Tetragonal Y5PdAl4 from first principles

The starting structure is a calculated one from the Alexandria database (agm003640373).

Method
Structure relaxed by r2SCAN in our DFT code. Relaxed separately: PBEsol (our DFT code) and the machine-learned potential PET-MAD-S 1.6.

Computing times, on virtual CPUs of a shared AMD EPYC server
Method | k-points | One run
r2SCAN (our DFT code) | 9×9×2 | 51 s on 1 CPU
r2SCAN (VASP) | 9×9×2 | not given
PBEsol (our DFT code) | 9×9×2 | 31 s on 1 CPU
r2SCAN+SOC (our DFT code) | 9×9×2 | 47 s on 2 CPUs
HSE06 (our DFT code) | 9×9×2 | 60 s on 6 CPUs
PET-MAD-S 1.6 | n/a | under 1 s on 1 CPU
One run is the wall time to compute the 10-atom cell from scratch, at fixed geometry with those k-points, plus any analysis of its bands, orbitals and charges, which differs between methods.

The density of states is a broadened average over interpolated bands, and can be 20% or more from the value at the Fermi level itself.

Structure
The crystal is tetragonal (P4/mmm). Its primitive cell in POSCAR format:
Y5PdAl4
1.0
3.574 0 0
0 3.574 0
0 0 18.0193
Al Y Pd
4 5 1
Direct
0.5 0.5 0.1011
0.5 0.5 0.8989
0.5 0.5 0.3036
0.5 0.5 0.6964
0 0 0
0 0 0.2026
0 0 0.7974
0 0 0.406
0 0 0.594
0.5 0.5 0.5

Stability
At 0 K, PBEsol finds no imaginary vibration at the zone centre.

Properties
Property | r2SCAN | PBEsol | PET-MAD-S 1.6
Formation energy (eV/atom) | −0.552 | −0.524 | −0.545
Volume per atom (Å³) | 23.02 | 22.28 | 22.99
Bulk modulus (GPa) | n/a | 72 | 65
Density of states at E_F (states/eV per atom) | 0.33 | 0.36 | n/a
Shear modulus (GPa) | n/a | 37 | 34
Debye temperature from elasticity (K) | n/a | 322 | 312
Highest phonon at Γ (cm⁻¹) | n/a | 239 | 242

It has no band gap in r2SCAN. It has none in HSE06 either.